Relaxed structures: Zn3Ga2O6

In Zn3Ga2O6, a fraction x of the Ga atoms was replaced by Al. Every composition used one cell of 22 atoms with 4 of these sites, and the atoms and the lattice relaxed.

Zn3Ga2O6 (Cm), relaxed in PBE (VASP):
{"group": "Cm", "cell": {"a": 5.609, "b": 3.24, "c": 14.162, "beta": 97.58}, "sites": [["Ga", "2a", 0.0016, 0, 0.0041], ["Ga", "2a", 0.1357, 0, 0.4083], ["O", "2a", 0.0878, 0, 0.2638], ["O", "2a", 0.1843, 0, 0.5529], ["O", "2a", 0.191, 0.5, 0.0726], ["O", "2a", 0.3024, 0.5, 0.4083], ["O", "2a", 0.312, 0, 0.9355], ["O", "2a", 0.415, 0.5, 0.7443], ["Zn", "2a", 0.2381, 0.5, 0.2149], ["Zn", "2a", 0.2647, 0, 0.7932], ["Zn", "2a", 0.3672, 0.5, 0.6019]]}

Zn3Al2O6 (Cm), relaxed in PBE (VASP):
{"group": "Cm", "cell": {"a": 5.444, "b": 3.142, "c": 14.105, "beta": 97.39}, "sites": [["Al", "2a", 0.002, 0, 0.0058], ["Al", "2a", 0.1359, 0, 0.4074], ["O", "2a", 0.0894, 0, 0.2685], ["O", "2a", 0.1818, 0, 0.5455], ["O", "2a", 0.1903, 0.5, 0.071], ["O", "2a", 0.3024, 0.5, 0.4068], ["O", "2a", 0.3134, 0, 0.94], ["O", "2a", 0.4142, 0.5, 0.7428], ["Zn", "2a", 0.2381, 0.5, 0.2143], ["Zn", "2a", 0.2656, 0, 0.7973], ["Zn", "2a", 0.3669, 0.5, 0.6005]]}
